Relaxed structures: MgSc2HfN4

In MgSc2HfN4, every Sc atom was replaced by Ga or In. Each began in the structure of MgSc2HfN4, and the atoms and the lattice relaxed within its symmetry.

MgSc2HfN4 (P2/m), relaxed in PBEsol (VASP):
{"group": "P2/m", "cell": {"a": 5.437, "b": 3.163, "c": 5.452, "beta": 109.16}, "sites": [["Hf", "1e", 0.5, 0.5, 0], ["Mg", "1a", 0, 0, 0], ["N", "2m", 0.2566, 0, 0.7538], ["N", "2n", 0.2583, 0.5, 0.2516], ["Sc", "1f", 0, 0.5, 0.5], ["Sc", "1g", 0.5, 0, 0.5]]}

MgSc2HfN4 (P2/m), relaxed in SOGGA (VASP):
{"group": "P2/m", "cell": {"a": 5.429, "b": 3.158, "c": 5.444, "beta": 109.18}, "sites": [["Hf", "1e", 0.5, 0.5, 0], ["Mg", "1a", 0, 0, 0], ["N", "2m", 0.2565, 0, 0.7537], ["N", "2n", 0.2582, 0.5, 0.2516], ["Sc", "1f", 0, 0.5, 0.5], ["Sc", "1g", 0.5, 0, 0.5]]}

MgGa2HfN4 (P2/m), relaxed in PBEsol (VASP):
{"group": "P2/m", "cell": {"a": 5.215, "b": 3.118, "c": 5.271, "beta": 108.19}, "sites": [["Ga", "1e", 0.5, 0.5, 0], ["Ga", "1g", 0.5, 0, 0.5], ["Hf", "1f", 0, 0.5, 0.5], ["Mg", "1a", 0, 0, 0], ["N", "2m", 0.2482, 0, 0.7461], ["N", "2n", 0.2676, 0.5, 0.2541]]}

MgIn2HfN4 (P2/m), relaxed in PBEsol (VASP):
{"group": "P2/m", "cell": {"a": 5.511, "b": 3.25, "c": 5.546, "beta": 108.69}, "sites": [["Hf", "1f", 0, 0.5, 0.5], ["In", "1e", 0.5, 0.5, 0], ["In", "1g", 0.5, 0, 0.5], ["Mg", "1a", 0, 0, 0], ["N", "2m", 0.2265, 0, 0.7387], ["N", "2n", 0.2447, 0.5, 0.2526]]}

MgIn2HfN4 (P2/m), relaxed in SOGGA (VASP):
{"group": "P2/m", "cell": {"a": 5.5, "b": 3.242, "c": 5.536, "beta": 108.75}, "sites": [["Hf", "1f", 0, 0.5, 0.5], ["In", "1e", 0.5, 0.5, 0], ["In", "1g", 0.5, 0, 0.5], ["Mg", "1a", 0, 0, 0], ["N", "2m", 0.227, 0, 0.739], ["N", "2n", 0.2445, 0.5, 0.2525]]}

MgGa2HfN4 (P2/m), held on the lattice of MgSc2HfN4, relaxed in r2SCAN (VASP):
{"group": "P2/m", "cell": {"a": 5.463, "b": 3.182, "c": 5.479, "beta": 109.06}, "sites": [["Ga", "1f", 0, 0.5, 0.5], ["Ga", "1g", 0.5, 0, 0.5], ["Hf", "1e", 0.5, 0.5, 0], ["Mg", "1a", 0, 0, 0], ["N", "2m", 0.2552, 0, 0.757], ["N", "2n", 0.2607, 0.5, 0.2706]]}

MgGa2HfN4 (P2/m), held on the lattice of MgSc2HfN4, relaxed in PBEsol (VASP):
{"group": "P2/m", "cell": {"a": 5.437, "b": 3.163, "c": 5.452, "beta": 109.16}, "sites": [["Ga", "1f", 0, 0.5, 0.5], ["Ga", "1g", 0.5, 0, 0.5], ["Hf", "1e", 0.5, 0.5, 0], ["Mg", "1a", 0, 0, 0], ["N", "2m", 0.2545, 0, 0.757], ["N", "2n", 0.261, 0.5, 0.2707]]}
